Relaxed structures: HgZn3Te4

In HgZn3Te4, one Te atom in 16 (site 4 of 4) was replaced by Se or Sb. All runs used one cell of 32 atoms, in which the atoms and the lattice relaxed.

HgZn3Te4 (P1), relaxed in r2SCAN:
32
Lattice="-7.2993 -6.5888 -0.0083 -5.9817 2.1974 -7.5294 8.6179 -2.1962 -7.5113" pbc="T T T"
Zn 0.686 -2.193 -14.055
Te 1.354 0.003 -12.678
Zn -3.335 -6.591 -12.223
Zn -3.335 -2.199 -12.224
Te -2.626 -4.394 -10.928
Te 4.674 -2.198 -10.92
Te -2.626 -0.002 -10.929
Zn -0.03 -4.39 -10.381
Zn -0.03 0.002 -10.381
Te 0.499 -6.587 -8.957
Te -6.801 -4.39 -8.966
Te 0.499 -2.194 -8.958
Hg -4.02 -4.393 -8.491
Hg 3.28 -2.197 -8.483
Hg -4.02 0 -8.492
Te -3.246 -6.589 -6.919
Te -10.546 -4.392 -6.928
Te 4.053 -4.393 -6.91
Te -3.246 -2.196 -6.919
Zn -0.632 -6.587 -6.534
Zn -7.932 -4.39 -6.543
Zn -0.632 -2.194 -6.535
Te 0.036 -4.39 -5.157
Te -7.264 -2.193 -5.166
Te 0.035 0.003 -5.158
Zn -4.653 -6.592 -4.703
Zn -4.653 -2.199 -4.703
Te -3.944 -4.395 -3.408
Zn -1.348 -4.391 -2.86
Zn -1.348 0.002 -2.861
Te -0.819 -2.194 -1.437
Hg -5.338 -4.393 -0.971

HgZn3Te4 (P1), relaxed in PBEsol:
32
Lattice="-7.2383 -6.5383 -0.0063 -5.9294 2.1802 -7.4624 8.5468 -2.1783 -7.4476" pbc="T T T"
Zn 0.684 -2.178 -13.934
Te 1.342 0.002 -12.569
Zn -3.307 -6.536 -12.114
Zn -3.307 -2.177 -12.114
Te -2.602 -4.356 -10.831
Te 4.636 -2.177 -10.824
Te -2.602 0.003 -10.831
Zn -0.025 -4.357 -10.29
Zn -0.025 0.001 -10.29
Te 0.499 -6.537 -8.879
Te -6.739 -4.357 -8.887
Te 0.499 -2.178 -8.88
Hg -3.983 -4.36 -8.414
Hg 3.255 -2.181 -8.408
Hg -3.983 -0.002 -8.415
Te -3.219 -6.539 -6.859
Te -10.457 -4.359 -6.866
Te 4.019 -4.359 -6.852
Te -3.219 -2.18 -6.859
Zn -0.625 -6.537 -6.478
Zn -7.863 -4.358 -6.486
Zn -0.624 -2.179 -6.479
Te 0.033 -4.358 -5.114
Te -7.205 -2.178 -5.121
Te 0.033 0.001 -5.114
Zn -4.616 -6.537 -4.659
Zn -4.616 -2.178 -4.659
Te -3.911 -4.357 -3.376
Zn -1.334 -4.358 -2.835
Zn -1.334 0.001 -2.835
Te -0.81 -2.179 -1.425
Hg -5.291 -4.361 -0.959

HgZn3Te4 (P1), relaxed in r2SCAN+D4:
32
Lattice="-7.2685 -6.5599 -0.0084 -5.9563 2.1874 -7.4973 8.5807 -2.1858 -7.4786" pbc="T T T"
Zn 0.683 -2.184 -13.994
Te 1.348 0.003 -12.623
Zn -3.322 -6.56 -12.17
Zn -3.322 -2.187 -12.17
Te -2.615 -4.373 -10.882
Te 4.654 -2.187 -10.873
Te -2.614 0 -10.882
Zn -0.029 -4.371 -10.336
Zn -0.029 0.002 -10.337
Te 0.494 -6.558 -8.919
Te -6.775 -4.371 -8.928
Te 0.494 -2.184 -8.919
Hg -4.005 -4.374 -8.456
Hg -4.005 -0.001 -8.456
Hg 3.263 -2.188 -8.447
Te -3.232 -6.56 -6.888
Te -10.501 -4.373 -6.897
Te 4.036 -4.373 -6.879
Te -3.232 -2.187 -6.888
Zn -0.629 -6.558 -6.505
Zn -7.897 -4.371 -6.515
Zn -0.629 -2.184 -6.506
Te 0.036 -4.371 -5.135
Te -7.233 -2.184 -5.144
Te 0.036 0.002 -5.135
Zn -4.634 -6.561 -4.682
Zn -4.634 -2.188 -4.682
Te -3.927 -4.374 -3.394
Zn -1.341 -4.372 -2.849
Zn -1.341 0.001 -2.849
Te -0.818 -2.185 -1.431
Hg -5.317 -4.375 -0.968

HgZn3Te4 (P1), relaxed in HSE06:
32
Lattice="-7.3244 -6.6203 -0.0063 -5.9993 2.207 -7.5501 8.6503 -2.2075 -7.538" pbc="T T T"
Zn 0.69 -2.206 -14.105
Te 1.356 0 -12.72
Zn -3.343 -6.623 -12.261
Zn -3.343 -2.209 -12.261
Te -2.636 -4.416 -10.951
Te -2.636 -0.002 -10.951
Te 4.689 -2.209 -10.945
Zn -0.025 -4.414 -10.408
Zn -0.025 0 -10.408
Te 0.522 -6.62 -8.983
Te -6.802 -4.413 -8.989
Te 0.522 -2.207 -8.983
Hg -4.023 -4.413 -8.512
Hg 3.301 -2.207 -8.506
Hg -4.023 0.001 -8.512
Te -3.264 -6.62 -6.954
Te -10.589 -4.413 -6.96
Te -3.265 -2.207 -6.954
Te 4.06 -4.414 -6.948
Zn -0.636 -6.62 -6.561
Zn -7.961 -4.413 -6.567
Zn -0.636 -2.206 -6.561
Te 0.031 -4.413 -5.176
Te -7.294 -2.206 -5.182
Te 0.03 0.001 -5.176
Zn -4.669 -6.622 -4.717
Zn -4.669 -2.209 -4.716
Te -3.961 -4.415 -3.407
Zn -1.35 -4.413 -2.864
Zn -1.35 0.001 -2.864
Te -0.803 -2.206 -1.439
Hg -5.349 -4.413 -0.968

Se substituting for Te (site 4 of 4) in HgZn3Te4 (P1), 1 in 16, relaxed in r2SCAN:
32
Lattice="-7.2766 -6.5605 -0.0092 -5.9633 2.1872 -7.4928 8.5891 -2.1857 -7.4729" pbc="T T T"
Zn 0.667 -2.213 -13.981
Te 1.344 0.009 -12.659
Zn -3.338 -6.565 -12.161
Zn -3.316 -2.203 -12.154
Te -2.595 -4.395 -10.857
Te -2.622 0 -10.881
Te 4.687 -2.163 -10.844
Zn -0.03 -0.01 -10.356
Zn -0.011 -4.49 -10.244
Se 0.497 -6.559 -8.914
Te -6.793 -4.372 -8.931
Te 0.484 -2.211 -8.912
Hg -4.029 -4.372 -8.452
Hg 3.248 -2.177 -8.439
Hg -4.014 -0.009 -8.448
Te -3.201 -6.556 -6.904
Te -10.532 -4.362 -6.904
Te 4.015 -4.39 -6.89
Te -3.229 -2.188 -6.878
Zn -0.569 -6.56 -6.637
Zn -7.913 -4.359 -6.511
Zn -0.619 -2.172 -6.479
Te 0.044 -4.397 -5.157
Te -7.242 -2.197 -5.097
Te 0.036 0.028 -5.101
Zn -4.622 -6.554 -4.699
Zn -4.628 -2.165 -4.67
Te -3.955 -4.368 -3.383
Zn -1.354 -4.363 -2.863
Zn -1.314 0.118 -2.766
Te -0.823 -2.161 -1.432
Hg -5.409 -4.381 -0.983

Se substituting for Te (site 4 of 4) in HgZn3Te4 (P1), 1 in 16, relaxed in PBEsol:
32
Lattice="-7.2156 -6.5101 -0.0076 -5.9121 2.1707 -7.4296 8.5187 -2.1689 -7.4124" pbc="T T T"
Zn 0.664 -2.197 -13.866
Te 1.331 0.01 -12.557
Zn -3.312 -6.514 -12.057
Zn -3.289 -2.185 -12.049
Te -2.571 -4.361 -10.766
Te 4.651 -2.146 -10.754
Te -2.599 0.001 -10.788
Zn -0.026 -0.009 -10.27
Zn -0.005 -4.454 -10.159
Te -6.732 -4.338 -8.857
Se 0.5 -6.509 -8.84
Te 0.483 -2.193 -8.84
Hg -3.99 -4.339 -8.38
Hg 3.225 -2.163 -8.368
Hg -3.977 -0.007 -8.374
Te -3.175 -6.506 -6.847
Te 3.981 -4.357 -6.834
Te -10.444 -4.326 -6.845
Te -3.202 -2.173 -6.823
Zn -0.562 -6.51 -6.583
Zn -7.845 -4.325 -6.457
Zn -0.611 -2.154 -6.426
Te 0.041 -4.364 -5.116
Te -7.183 -2.179 -5.054
Te 0.033 0.028 -5.06
Zn -4.586 -6.503 -4.657
Zn -4.59 -2.149 -4.629
Te -3.922 -4.334 -3.352
Zn -1.34 -4.329 -2.84
Zn -1.299 0.115 -2.743
Te -0.813 -2.146 -1.421
Hg -5.367 -4.348 -0.973

Se substituting for Te (site 4 of 4) in HgZn3Te4 (P1), 1 in 16, relaxed in r2SCAN+D4:
32
Lattice="-7.2459 -6.5313 -0.0094 -5.9384 2.1774 -7.4606 8.5526 -2.1758 -7.4402" pbc="T T T"
Zn 0.664 -2.204 -13.92
Te 1.338 0.009 -12.605
Zn -3.326 -6.535 -12.108
Zn -3.302 -2.194 -12.1
Te -2.583 -4.376 -10.81
Te 4.669 -2.153 -10.797
Te -2.61 0 -10.835
Zn -0.029 -0.01 -10.312
Zn -0.009 -4.469 -10.2
Se 0.492 -6.53 -8.876
Te -6.767 -4.353 -8.893
Te 0.479 -2.201 -8.874
Hg -4.015 -4.352 -8.417
Hg 3.232 -2.168 -8.403
Hg -3.998 -0.01 -8.413
Te -3.186 -6.526 -6.874
Te 3.998 -4.371 -6.86
Te -10.488 -4.341 -6.874
Te -3.215 -2.179 -6.847
Zn -0.565 -6.531 -6.608
Zn -7.88 -4.339 -6.482
Zn -0.615 -2.162 -6.449
Te 0.044 -4.378 -5.135
Te -7.211 -2.186 -5.074
Te 0.036 0.028 -5.079
Zn -4.603 -6.525 -4.679
Zn -4.609 -2.155 -4.648
Te -3.938 -4.348 -3.368
Zn -1.347 -4.343 -2.852
Zn -1.307 0.117 -2.754
Te -0.821 -2.152 -1.426
Hg -5.392 -4.362 -0.981

Se substituting for Te (site 4 of 4) in HgZn3Te4 (P1), 1 in 16, relaxed in HSE06:
32
Lattice="-7.2998 -6.5916 -0.0073 -5.98 2.1971 -7.5151 8.6198 -2.1974 -7.5009" pbc="T T T"
Zn 0.671 -2.223 -14.033
Te 1.346 0.008 -12.702
Zn -3.346 -6.598 -12.201
Zn -3.325 -2.215 -12.193
Te -2.604 -4.418 -10.884
Te 4.701 -2.177 -10.873
Te -2.632 -0.003 -10.905
Zn -0.026 -0.011 -10.384
Zn -0.004 -4.512 -10.274
Te -6.791 -4.394 -8.957
Se 0.524 -6.592 -8.941
Te 0.508 -2.223 -8.94
Hg -4.027 -4.393 -8.474
Hg 3.271 -2.188 -8.465
Hg -4.018 -0.006 -8.47
Te -3.22 -6.588 -6.938
Te -10.573 -4.382 -6.937
Te 4.022 -4.41 -6.927
Te -3.248 -2.198 -6.915
Zn -0.572 -6.593 -6.664
Zn -7.94 -4.381 -6.537
Zn -0.623 -2.183 -6.507
Te 0.038 -4.418 -5.176
Te -7.272 -2.208 -5.115
Te 0.029 0.026 -5.121
Zn -4.639 -6.588 -4.712
Zn -4.644 -2.178 -4.686
Te -3.971 -4.39 -3.384
Zn -1.356 -4.385 -2.867
Zn -1.316 0.118 -2.77
Te -0.808 -2.172 -1.435
Hg -5.415 -4.398 -0.98

Sb substituting for Te (site 4 of 4) in HgZn3Te4 (P1), 1 in 16, relaxed in r2SCAN:
32
Lattice="-7.3031 -6.5703 -0.0263 -5.9977 2.185 -7.5568 8.5875 -2.1719 -7.4927" pbc="T T T"
Zn 0.667 -2.167 -14.069
Te 1.326 0.015 -12.676
Zn -3.371 -2.161 -12.271
Zn -3.36 -6.567 -12.25
Te -2.66 -4.351 -10.969
Te 4.633 -2.197 -10.928
Te -2.649 0.009 -10.937
Zn -0.05 -4.411 -10.376
Zn -0.049 0.004 -10.387
Sb 0.365 -6.557 -8.986
Te -6.809 -4.379 -8.989
Te 0.48 -2.183 -8.973
Hg -4.024 -4.4 -8.526
Hg 3.256 -2.187 -8.475
Hg -4.039 0.031 -8.483
Te -10.539 -4.337 -6.975
Te -3.269 -6.566 -6.911
Te 4.054 -4.388 -6.917
Te -3.26 -2.193 -6.941
Zn -0.618 -6.562 -6.581
Zn -7.933 -4.385 -6.562
Zn -0.642 -2.188 -6.554
Te 0.012 -4.369 -5.157
Te -7.27 -2.188 -5.203
Te 0.024 -0.008 -5.165
Zn -4.677 -6.543 -4.691
Zn -4.666 -2.226 -4.717
Te -3.952 -4.378 -3.371
Zn -1.351 -4.374 -2.857
Zn -1.352 0.035 -2.847
Te -0.808 -2.187 -1.445
Hg -5.585 -4.363 -0.994

Sb substituting for Te (site 4 of 4) in HgZn3Te4 (P1), 1 in 16, relaxed in PBEsol:
32
Lattice="-7.2421 -6.5176 -0.0232 -5.9435 2.1662 -7.4923 8.5159 -2.1514 -7.4331" pbc="T T T"
Zn 0.664 -2.144 -13.954
Te 1.315 0.018 -12.57
Zn -3.344 -2.144 -12.167
Zn -3.333 -6.512 -12.143
Te -2.633 -4.314 -10.874
Te 4.598 -2.178 -10.836
Te -2.624 0.01 -10.845
Zn -0.044 -4.37 -10.294
Zn -0.044 0.004 -10.298
Sb 0.37 -6.501 -8.908
Te -6.747 -4.344 -8.91
Te 0.481 -2.167 -8.899
Hg -3.988 -4.363 -8.451
Hg 3.232 -2.165 -8.406
Hg -4 0.027 -8.414
Te -3.239 -6.512 -6.852
Te 4.017 -4.351 -6.863
Te -10.453 -4.302 -6.916
Te -3.234 -2.175 -6.883
Zn -0.612 -6.507 -6.522
Zn -7.866 -4.351 -6.506
Zn -0.635 -2.171 -6.502
Te -7.212 -2.169 -5.159
Te 0.008 -4.333 -5.114
Te 0.02 -0.009 -5.123
Zn -4.642 -6.49 -4.652
Zn -4.631 -2.207 -4.676
Te -3.918 -4.343 -3.34
Zn -1.337 -4.338 -2.831
Zn -1.337 0.032 -2.826
Te -0.8 -2.166 -1.433
Hg -5.513 -4.33 -0.986

Sb substituting for Te (site 4 of 4) in HgZn3Te4 (P1), 1 in 16, relaxed in r2SCAN+D4:
32
Lattice="-7.2776 -6.5344 -0.0242 -5.9739 2.1722 -7.5245 8.5588 -2.1593 -7.4649" pbc="T T T"
Zn 0.67 -2.153 -14.012
Te 1.326 0.016 -12.624
Zn -3.346 -6.53 -12.201
Zn -3.357 -2.149 -12.224
Te -2.645 -4.326 -10.924
Te 4.62 -2.185 -10.885
Te -2.635 0.008 -10.891
Zn -0.046 -4.385 -10.34
Zn -0.045 0.004 -10.347
Sb 0.359 -6.52 -8.946
Te -6.782 -4.356 -8.949
Te 0.48 -2.173 -8.935
Hg -4.008 -4.379 -8.494
Hg 3.246 -2.174 -8.445
Hg -4.024 0.031 -8.45
Te -3.257 -6.531 -6.875
Te 4.044 -4.366 -6.89
Te -10.498 -4.31 -6.944
Te -3.246 -2.182 -6.91
Zn -0.618 -6.526 -6.552
Zn -7.902 -4.361 -6.533
Zn -0.638 -2.177 -6.527
Te -7.241 -2.176 -5.178
Te 0.014 -4.345 -5.135
Te 0.025 -0.009 -5.142
Zn -4.663 -6.506 -4.668
Zn -4.649 -2.217 -4.697
Te -3.932 -4.355 -3.351
Zn -1.342 -4.35 -2.846
Zn -1.347 0.034 -2.84
Te -0.805 -2.172 -1.438
Hg -5.57 -4.34 -0.997

Sb substituting for Te (site 4 of 4) in HgZn3Te4 (P1), 1 in 16, relaxed in HSE06:
32
Lattice="-7.332 -6.6038 -0.0112 -6.0156 2.2071 -7.5549 8.646 -2.1929 -7.5166" pbc="T T T"
Zn 0.694 -2.181 -14.093
Te 1.348 0.012 -12.696
Zn -3.352 -6.601 -12.256
Zn -3.365 -2.174 -12.278
Te -2.651 -4.375 -10.962
Te 4.674 -2.209 -10.933
Te -2.646 0.014 -10.938
Zn -0.024 -4.433 -10.378
Zn -0.029 0.008 -10.394
Sb 0.422 -6.592 -8.988
Te -6.805 -4.396 -8.984
Te 0.519 -2.191 -8.977
Hg -4.02 -4.414 -8.523
Hg 3.295 -2.198 -8.484
Hg -4.034 0.034 -8.486
Te -10.586 -4.355 -6.975
Te -3.271 -2.198 -6.953
Te -3.276 -6.598 -6.924
Te 4.082 -4.414 -6.946
Zn -0.614 -6.607 -6.588
Zn -7.963 -4.401 -6.561
Zn -0.637 -2.2 -6.562
Te 0.023 -4.396 -5.168
Te -7.302 -2.191 -5.194
Te 0.021 -0.003 -5.17
Zn -4.695 -6.584 -4.69
Zn -4.683 -2.231 -4.713
Te -3.959 -4.402 -3.367
Zn -1.345 -4.403 -2.856
Zn -1.352 0.034 -2.837
Te -0.788 -2.202 -1.444
Hg -5.576 -4.388 -0.99
